Relaxed structures: TiCoPtAl

In TiCoPtAl, every Co atom was replaced by Ni, Cu, Ru or Ag. Each began in the structure of TiCoPtAl, and the atoms and the lattice relaxed within its symmetry.

TiCoPtAl (I-4m2), relaxed in SOGGA11 (VASP):
{"group": "I-4m2", "cell": {"a": 3.99, "c": 7.08}, "sites": [["Al", "2b", 0, 0, 0.5], ["Co", "2d", 0, 0.5, 0.75], ["Pt", "2c", 0, 0.5, 0.25], ["Ti", "2a", 0, 0, 0]]}

TiCoPtAl (I-4m2), relaxed in r2SCAN+rVV10 (our DFT code):
{"group": "I-4m2", "cell": {"a": 3.919, "c": 7.01}, "sites": [["Al", "2b", 0, 0, 0.5], ["Co", "2d", 0, 0.5, 0.75], ["Pt", "2c", 0, 0.5, 0.25], ["Ti", "2a", 0, 0, 0]]}

TiCoPtAl (I-4m2), relaxed in HSE06 (our DFT code):
{"group": "I-4m2", "cell": {"a": 3.938, "c": 6.951}, "sites": [["Al", "2b", 0, 0, 0.5], ["Co", "2d", 0, 0.5, 0.75], ["Pt", "2c", 0, 0.5, 0.25], ["Ti", "2a", 0, 0, 0]]}

TiNiPtAl (F-43m), relaxed in PBEsol (our DFT code):
{"group": "F-43m", "cell": {"a": 6.036}, "sites": [["Al", "4b", 0, 0, 0.5], ["Ni", "4d", 0.25, 0.25, 0.75], ["Pt", "4c", 0.25, 0.25, 0.25], ["Ti", "4a", 0, 0, 0]]}

TiNiPtAl (F-43m), relaxed in SOGGA11 (VASP):
{"group": "F-43m", "cell": {"a": 6.144}, "sites": [["Al", "4b", 0, 0, 0.5], ["Ni", "4c", 0.25, 0.25, 0.25], ["Pt", "4d", 0.25, 0.25, 0.75], ["Ti", "4a", 0, 0, 0]]}

TiNiPtAl (F-43m), relaxed in r2SCAN+rVV10 (our DFT code):
{"group": "F-43m", "cell": {"a": 6.044}, "sites": [["Al", "4b", 0, 0, 0.5], ["Ni", "4c", 0.25, 0.25, 0.25], ["Pt", "4d", 0.25, 0.25, 0.75], ["Ti", "4a", 0, 0, 0]]}

TiNiPtAl (started in F-43m), relaxed in HSE06 (our DFT code):
{"group": "I-4m2", "cell": {"a": 4.281, "c": 6.046}, "sites": [["Al", "2b", 0, 0, 0.5], ["Ni", "2d", 0, 0.5, 0.75], ["Pt", "2c", 0, 0.5, 0.25], ["Ti", "2a", 0, 0, 0]]}

TiCuPtAl (F-43m), relaxed in r2SCAN (our DFT code):
{"group": "F-43m", "cell": {"a": 6.113}, "sites": [["Al", "4b", 0, 0, 0.5], ["Cu", "4c", 0.25, 0.25, 0.25], ["Pt", "4d", 0.25, 0.25, 0.75], ["Ti", "4a", 0, 0, 0]]}

TiCuPtAl (F-43m), relaxed in PBEsol (our DFT code):
{"group": "F-43m", "cell": {"a": 6.088}, "sites": [["Al", "4b", 0, 0, 0.5], ["Cu", "4c", 0.25, 0.25, 0.25], ["Pt", "4d", 0.25, 0.25, 0.75], ["Ti", "4a", 0, 0, 0]]}

TiCuPtAl (F-43m), relaxed in SOGGA11 (VASP):
{"group": "F-43m", "cell": {"a": 6.188}, "sites": [["Al", "4b", 0, 0, 0.5], ["Cu", "4c", 0.25, 0.25, 0.25], ["Pt", "4d", 0.25, 0.25, 0.75], ["Ti", "4a", 0, 0, 0]]}

TiCuPtAl (F-43m), relaxed in r2SCAN+rVV10 (our DFT code):
{"group": "F-43m", "cell": {"a": 6.096}, "sites": [["Al", "4b", 0, 0, 0.5], ["Cu", "4c", 0.25, 0.25, 0.25], ["Pt", "4d", 0.25, 0.25, 0.75], ["Ti", "4a", 0, 0, 0]]}

TiCuPtAl (F-43m), relaxed in HSE06 (our DFT code):
{"group": "F-43m", "cell": {"a": 6.112}, "sites": [["Al", "4b", 0, 0, 0.5], ["Cu", "4c", 0.25, 0.25, 0.25], ["Pt", "4d", 0.25, 0.25, 0.75], ["Ti", "4a", 0, 0, 0]]}

TiRuPtAl (I-4m2), relaxed in PBEsol (our DFT code):
{"group": "I-4m2", "cell": {"a": 4.108, "c": 6.72}, "sites": [["Al", "2b", 0, 0, 0.5], ["Pt", "2c", 0, 0.5, 0.25], ["Ru", "2d", 0, 0.5, 0.75], ["Ti", "2a", 0, 0, 0]]}

TiRuPtAl (I-4m2), relaxed in SOGGA11 (VASP):
{"group": "I-4m2", "cell": {"a": 4.153, "c": 6.792}, "sites": [["Al", "2b", 0, 0, 0.5], ["Pt", "2c", 0, 0.5, 0.25], ["Ru", "2d", 0, 0.5, 0.75], ["Ti", "2a", 0, 0, 0]]}

TiRuPtAl (I-4m2), relaxed in r2SCAN+rVV10 (our DFT code):
{"group": "I-4m2", "cell": {"a": 4.124, "c": 6.701}, "sites": [["Al", "2b", 0, 0, 0.5], ["Pt", "2c", 0, 0.5, 0.25], ["Ru", "2d", 0, 0.5, 0.75], ["Ti", "2a", 0, 0, 0]]}

TiRuPtAl (I-4m2), relaxed in HSE06 (our DFT code):
{"group": "I-4m2", "cell": {"a": 4.123, "c": 6.688}, "sites": [["Al", "2b", 0, 0, 0.5], ["Pt", "2c", 0, 0.5, 0.25], ["Ru", "2d", 0, 0.5, 0.75], ["Ti", "2a", 0, 0, 0]]}

TiAgPtAl (started in I-4m2), relaxed in PBEsol (our DFT code):
{"group": "F-43m", "cell": {"a": 6.267}, "sites": [["Ag", "4d", 0.25, 0.25, 0.75], ["Al", "4b", 0, 0, 0.5], ["Pt", "4c", 0.25, 0.25, 0.25], ["Ti", "4a", 0, 0, 0]]}

TiAgPtAl (I-4m2), relaxed in SOGGA11 (VASP):
{"group": "I-4m2", "cell": {"a": 4.496, "c": 6.354}, "sites": [["Ag", "2d", 0, 0.5, 0.75], ["Al", "2b", 0, 0, 0.5], ["Pt", "2c", 0, 0.5, 0.25], ["Ti", "2a", 0, 0, 0]]}

TiAgPtAl (started in I-4m2), relaxed in r2SCAN+rVV10 (our DFT code):
{"group": "F-43m", "cell": {"a": 6.279}, "sites": [["Ag", "4d", 0.25, 0.25, 0.75], ["Al", "4b", 0, 0, 0.5], ["Pt", "4c", 0.25, 0.25, 0.25], ["Ti", "4a", 0, 0, 0]]}

TiAgPtAl (started in I-4m2), relaxed in HSE06 (our DFT code):
{"group": "F-43m", "cell": {"a": 6.292}, "sites": [["Ag", "4d", 0.25, 0.25, 0.75], ["Al", "4b", 0, 0, 0.5], ["Pt", "4c", 0.25, 0.25, 0.25], ["Ti", "4a", 0, 0, 0]]}

TiAgPtAl (I-4m2), held on the lattice of TiCoPtAl, relaxed in r2SCAN (our DFT code):
{"group": "I-4m2", "cell": {"a": 3.93, "c": 7.026}, "sites": [["Ag", "2d", 0, 0.5, 0.75], ["Al", "2b", 0, 0, 0.5], ["Pt", "2c", 0, 0.5, 0.25], ["Ti", "2a", 0, 0, 0]]}

TiAgPtAl (I-4m2), held on the lattice of TiCoPtAl, relaxed in PBEsol (our DFT code):
{"group": "I-4m2", "cell": {"a": 3.906, "c": 7.02}, "sites": [["Ag", "2d", 0, 0.5, 0.75], ["Al", "2b", 0, 0, 0.5], ["Pt", "2c", 0, 0.5, 0.25], ["Ti", "2a", 0, 0, 0]]}

TiAgPtAl (I-4m2), held on the lattice of TiCoPtAl, relaxed in SOGGA11 (VASP):
{"group": "I-4m2", "cell": {"a": 3.99, "c": 7.08}, "sites": [["Ag", "2d", 0, 0.5, 0.75], ["Al", "2b", 0, 0, 0.5], ["Pt", "2c", 0, 0.5, 0.25], ["Ti", "2a", 0, 0, 0]]}

TiAgPtAl (I-4m2), held on the lattice of TiCoPtAl, relaxed in r2SCAN+rVV10 (our DFT code):
{"group": "I-4m2", "cell": {"a": 3.919, "c": 7.011}, "sites": [["Ag", "2d", 0, 0.5, 0.75], ["Al", "2b", 0, 0, 0.5], ["Pt", "2c", 0, 0.5, 0.25], ["Ti", "2a", 0, 0, 0]]}

TiAgPtAl (I-4m2), held on the lattice of TiCoPtAl, relaxed in HSE06 (our DFT code):
{"group": "I-4m2", "cell": {"a": 3.938, "c": 6.951}, "sites": [["Ag", "2d", 0, 0.5, 0.75], ["Al", "2b", 0, 0, 0.5], ["Pt", "2c", 0, 0.5, 0.25], ["Ti", "2a", 0, 0, 0]]}
